Crystal record: Cr2Mo2FeCoB4 (P2/m)

This crystal was built from Mo4FeCoB4 (P4/m; itself made from Mo2FeB2 by substitution) by replacing 50% of the Mo by Cr in an ordered pattern.

How was it computed?
The geometry is from PBE (Quantum ESPRESSO, 40 Ry cutoff) under symmetry constraints. Single-point runs followed with SCAN (VASP). Values from the machine-learned potential SevenNet-l3i5 follow a separate relaxation.

Computing times, on virtual CPUs of a shared server
Method | k-points | One run
PBE (Quantum ESPRESSO) | 5×5×9 | 5.3 min on 8 CPUs
SCAN (VASP) | 5×5×9 | not given
SevenNet-l3i5 | n/a | 1.5 s on 1 CPU
One run is the wall time to compute the 10-atom cell from scratch, at fixed geometry with those k-points, plus any analysis of its bands, orbitals and charges, which differs between methods.

The density of states is a broadened average over interpolated bands, and can be 20% or more from the value at the Fermi level itself. The spins were started parallel, and another order may lie lower.

Where are the atoms?
The crystal is monoclinic, P2/m (No. 10), with a = 5.550 Å, b = 3.115 Å, c = 5.572 Å, β = 90.9°. Its sites are B 2m (0.125, 0, 0.620), 2m (0.393, 0, 0.113); Fe 1a (0, 0, 0); Co 1g (1/2, 0, 1/2); Cr 2n (0.674, 1/2, 0.172); Mo 2n (0.179, 1/2, 0.322).

What does the calculation predict?
Formation energy (eV/atom): PBE gives −0.390, SevenNet-l3i5 gives −0.408
Spin moment per atom (μB): PBE gives 0.22, SCAN gives 0.68
Volume per atom (Å³): PBE gives 9.63, SevenNet-l3i5 gives 9.67
Bulk modulus (GPa): SevenNet-l3i5 gives 278
Density of states within 0.4 eV of E_F (states/eV per atom): PBE gives 0.78, SCAN gives 0.49

It has no band gap in PBE, and the states at the Fermi level are mainly Cr d and Co d.

What is known of its stability?
At 0 K, SevenNet-l3i5 finds a vibration that is very soft or unstable. Its PBE energy of mixing from Mo4FeCoB4 and Cr4FeCoB4 in the P4/m structure is +27 meV/atom.